Relaxed structures: MoPt

Superlattices of MoPt and MoNi were built with (100) interfaces. Each has n planes of Pt and then n of Ni, and n was varied. Each stands free: its atoms and lattice relaxed, so the two kinds of layer share one in-plane lattice. The two pure crystals are given unstrained, in the same structure.

MoPt (Pmma), relaxed in r2SCAN:
{"group": "Pmma", "cell": {"a": 4.477, "b": 2.729, "c": 4.951}, "sites": [["Mo", "2e", 0.25, 0, 0.8372], ["Pt", "2f", 0.25, 0.5, 0.3366]]}

MoPt (Pmma), relaxed in HSE06:
{"group": "Pmma", "cell": {"a": 4.448, "b": 2.71, "c": 4.943}, "sites": [["Mo", "2e", 0.25, 0, 0.8391], ["Pt", "2f", 0.25, 0.5, 0.3379]]}

Mo2NiPt (Pmm2), 1 + 1 superlattice, relaxed in r2SCAN:
{"group": "Pmm2", "cell": {"a": 2.688, "b": 4.355, "c": 4.831}, "sites": [["Mo", "1a", 0, 0, 0.8423], ["Mo", "1b", 0, 0.5, 0.1703], ["Ni", "1c", 0.5, 0, 0.3343], ["Pt", "1d", 0.5, 0.5, 0.6531]]}

Mo2NiPt (Pmm2), 1 + 1 superlattice, relaxed in PBEsol:
{"group": "Pmm2", "cell": {"a": 2.676, "b": 4.336, "c": 4.797}, "sites": [["Mo", "1a", 0, 0, 0.8406], ["Mo", "1b", 0, 0.5, 0.1712], ["Ni", "1c", 0.5, 0, 0.3337], ["Pt", "1d", 0.5, 0.5, 0.6546]]}

Mo2NiPt (Pmm2), 1 + 1 superlattice, relaxed in HSE06:
{"group": "Pmm2", "cell": {"a": 2.672, "b": 4.327, "c": 4.821}, "sites": [["Mo", "1a", 0, 0, 0.8428], ["Mo", "1b", 0, 0.5, 0.1693], ["Ni", "1c", 0.5, 0, 0.3358], ["Pt", "1d", 0.5, 0.5, 0.6521]]}

Mo2NiPt (P2/m), 2 + 2 superlattice, relaxed in r2SCAN:
{"group": "P2/m", "cell": {"a": 4.829, "b": 2.686, "c": 8.705, "beta": 90.69}, "sites": [["Mo", "2m", 0.1642, 0, 0.8674], ["Mo", "2m", 0.1706, 0, 0.384], ["Ni", "2n", 0.339, 0.5, 0.6226], ["Pt", "2n", 0.3422, 0.5, 0.13]]}

Mo2NiPt (P2/m), 2 + 2 superlattice, relaxed in PBEsol:
{"group": "P2/m", "cell": {"a": 4.796, "b": 2.675, "c": 8.665, "beta": 90.68}, "sites": [["Mo", "2m", 0.1652, 0, 0.8676], ["Mo", "2m", 0.1717, 0, 0.3838], ["Ni", "2n", 0.338, 0.5, 0.6229], ["Pt", "2n", 0.341, 0.5, 0.1297]]}

Mo2NiPt (P2/m), 2 + 2 superlattice, relaxed in HSE06:
{"group": "P2/m", "cell": {"a": 4.826, "b": 2.669, "c": 8.646, "beta": 90.69}, "sites": [["Mo", "2m", 0.1621, 0, 0.8677], ["Mo", "2m", 0.1701, 0, 0.3836], ["Ni", "2n", 0.34, 0.5, 0.6226], ["Pt", "2n", 0.3443, 0.5, 0.1298]]}

Mo2NiPt (Pmm2), 3 + 3 superlattice, relaxed in r2SCAN:
{"group": "Pmm2", "cell": {"a": 2.685, "b": 13.032, "c": 4.836}, "sites": [["Mo", "1a", 0, 0, 0.1824], ["Mo", "1b", 0, 0.5, 0.8357], ["Mo", "2g", 0, 0.157, 0.8347], ["Mo", "2g", 0, 0.3247, 0.1634], ["Ni", "1c", 0.5, 0, 0.6551], ["Ni", "2h", 0.5, 0.1618, 0.3418], ["Pt", "1d", 0.5, 0.5, 0.3339], ["Pt", "2h", 0.5, 0.3271, 0.6566]]}

Mo2NiPt (Pmm2), 3 + 3 superlattice, relaxed in PBEsol:
{"group": "Pmm2", "cell": {"a": 2.675, "b": 12.974, "c": 4.801}, "sites": [["Mo", "1a", 0, 0, 0.1827], ["Mo", "1b", 0, 0.5, 0.8349], ["Mo", "2g", 0, 0.1572, 0.8336], ["Mo", "2g", 0, 0.3248, 0.1644], ["Ni", "1c", 0.5, 0, 0.6565], ["Ni", "2h", 0.5, 0.162, 0.3407], ["Pt", "1d", 0.5, 0.5, 0.3329], ["Pt", "2h", 0.5, 0.3274, 0.6579]]}

Mo2NiPt (Pmm2), 3 + 3 superlattice, relaxed in HSE06:
{"group": "Pmm2", "cell": {"a": 2.663, "b": 12.97, "c": 4.833}, "sites": [["Mo", "1a", 0, 0, 0.182], ["Mo", "1b", 0, 0.5, 0.8358], ["Mo", "2g", 0, 0.1572, 0.8347], ["Mo", "2g", 0, 0.3249, 0.1629], ["Ni", "1c", 0.5, 0, 0.6542], ["Ni", "2h", 0.5, 0.1621, 0.343], ["Pt", "1d", 0.5, 0.5, 0.3354], ["Pt", "2h", 0.5, 0.3274, 0.6557]]}

Mo2NiPt (P2/m), 4 + 4 superlattice, relaxed in r2SCAN:
{"group": "P2/m", "cell": {"a": 4.837, "b": 2.686, "c": 17.364, "beta": 90.26}, "sites": [["Mo", "2m", 0.1632, 0, 0.5651], ["Mo", "2m", 0.1639, 0, 0.303], ["Mo", "2m", 0.1665, 0, 0.8226], ["Mo", "2m", 0.1773, 0, 0.0598], ["Ni", "2n", 0.3413, 0.5, 0.1811], ["Ni", "2n", 0.3475, 0.5, 0.9399], ["Pt", "2n", 0.3361, 0.5, 0.4353], ["Pt", "2n", 0.3433, 0.5, 0.6948]]}

Mo2NiPt (P2/m), 4 + 4 superlattice, relaxed in PBEsol:
{"group": "P2/m", "cell": {"a": 4.802, "b": 2.675, "c": 17.29, "beta": 90.25}, "sites": [["Mo", "2m", 0.1638, 0, 0.5651], ["Mo", "2m", 0.1652, 0, 0.3033], ["Mo", "2m", 0.1673, 0, 0.8224], ["Mo", "2m", 0.178, 0, 0.0598], ["Ni", "2n", 0.3407, 0.5, 0.1813], ["Ni", "2n", 0.346, 0.5, 0.9399], ["Pt", "2n", 0.3356, 0.5, 0.4353], ["Pt", "2n", 0.3415, 0.5, 0.6946]]}

Mo2NiPt (P2/m), 4 + 4 superlattice, relaxed in HSE06:
{"group": "P2/m", "cell": {"a": 4.834, "b": 2.664, "c": 17.28, "beta": 90.27}, "sites": [["Mo", "2m", 0.1627, 0, 0.565], ["Mo", "2m", 0.1634, 0, 0.3033], ["Mo", "2m", 0.1664, 0, 0.8223], ["Mo", "2m", 0.177, 0, 0.0599], ["Ni", "2n", 0.3423, 0.5, 0.1813], ["Ni", "2n", 0.3481, 0.5, 0.9397], ["Pt", "2n", 0.3372, 0.5, 0.4354], ["Pt", "2n", 0.3443, 0.5, 0.6945]]}

MoNi (Pmma), relaxed in r2SCAN:
{"group": "Pmma", "cell": {"a": 4.246, "b": 2.607, "c": 4.649}, "sites": [["Mo", "2e", 0.25, 0, 0.8257], ["Ni", "2f", 0.25, 0.5, 0.3436]]}

MoNi (Pmma), relaxed in HSE06:
{"group": "Pmma", "cell": {"a": 4.219, "b": 2.588, "c": 4.652}, "sites": [["Mo", "2e", 0.25, 0, 0.8267], ["Ni", "2f", 0.25, 0.5, 0.3457]]}
